Relaxed structures: MgZnSe2

A uniaxial stress strained MgZnSe2 along [1-100]. Positive strain is tensile. The atoms and the rest of the lattice relaxed, so that the only stress is the imposed one.

MgZnSe2 (P3m1), relaxed in PBEsol+U (our DFT code):
{"group": "P3m1", "cell": {"a": 4.089, "c": 6.714}, "sites": [["Mg", "1b", "1/3", "2/3", 0.9999], ["Se", "1b", "1/3", "2/3", 0.3847], ["Se", "1c", "2/3", "1/3", 0.8648], ["Zn", "1c", "2/3", "1/3", 0.5006]]}

MgZnSe2 (P3m1), -1% uniaxial strain along [1-100], relaxed in PBE (VASP):
{"group": "Cm", "cell": {"a": 7.111, "b": 4.164, "c": 6.8, "beta": 90.03}, "sites": [["Mg", "2a", 0.3337, 0, 0.9995], ["Se", "2a", 0.1691, 0.5, 0.8665], ["Se", "2a", 0.3312, 0, 0.3829], ["Zn", "2a", 0.1661, 0.5, 0.5011]]}

MgZnSe2 (P3m1), -0.5% uniaxial strain along [1-100], relaxed in PBE (VASP):
{"group": "Cm", "cell": {"a": 7.146, "b": 4.155, "c": 6.794, "beta": 90.01}, "sites": [["Mg", "2a", 0.3335, 0, 0.9992], ["Se", "2a", 0.1678, 0.5, 0.8668], ["Se", "2a", 0.3323, 0, 0.3831], ["Zn", "2a", 0.1664, 0.5, 0.501]]}

MgZnSe2 (P3m1), +0.5% uniaxial strain along [1-100], relaxed in PBE (VASP):
{"group": "Cm", "cell": {"a": 7.218, "b": 4.138, "c": 6.779, "beta": 90.01}, "sites": [["Mg", "2a", 0.1668, 0.5, 0.9986], ["Se", "2a", 0.1657, 0.5, 0.3834], ["Se", "2a", 0.3345, 0, 0.8673], ["Zn", "2a", 0.333, 0, 0.5006]]}

MgZnSe2 (P3m1), +1% uniaxial strain along [1-100], relaxed in PBE (VASP):
{"group": "Cm", "cell": {"a": 7.254, "b": 4.13, "c": 6.772, "beta": 90.03}, "sites": [["Mg", "2a", 0.167, 0.5, 0.9984], ["Se", "2a", 0.1647, 0.5, 0.3836], ["Se", "2a", 0.3356, 0, 0.8676], ["Zn", "2a", 0.3327, 0, 0.5004]]}

MgZnSe2 (P3m1), +1% uniaxial strain along [1-100], relaxed in PBEsol+U (our DFT code):
{"group": "Cm", "cell": {"a": 7.154, "b": 4.072, "c": 6.698, "beta": 90.04}, "sites": [["Mg", "2a", 0.167, 0.5, 0.9993], ["Se", "2a", 0.1645, 0.5, 0.3851], ["Se", "2a", 0.3357, 0, 0.8654], ["Zn", "2a", 0.3327, 0, 0.5002]]}

MgZnSe2 (P3m1), +1% uniaxial strain along [1-100], relaxed in r2SCAN (our DFT code):
{"group": "Cm", "cell": {"a": 7.177, "b": 4.086, "c": 6.713, "beta": 90.02}, "sites": [["Mg", "2a", 0.1669, 0.5, 0.9988], ["Se", "2a", 0.1647, 0.5, 0.3842], ["Se", "2a", 0.3356, 0, 0.8665], ["Zn", "2a", 0.3328, 0, 0.5005]]}

MgZnSe2 (P3m1), +1% uniaxial strain along [1-100], other dimensions held, relaxed in PBE (VASP):
{"group": "Cm", "cell": {"a": 7.254, "b": 4.147, "c": 6.787, "beta": 90.0}, "sites": [["Mg", "2a", 0.1669, 0.5, 0.0017], ["Se", "2a", 0.1653, 0.5, 0.6164], ["Se", "2a", 0.3349, 0, 0.1324], ["Zn", "2a", 0.3329, 0, 0.4995]]}
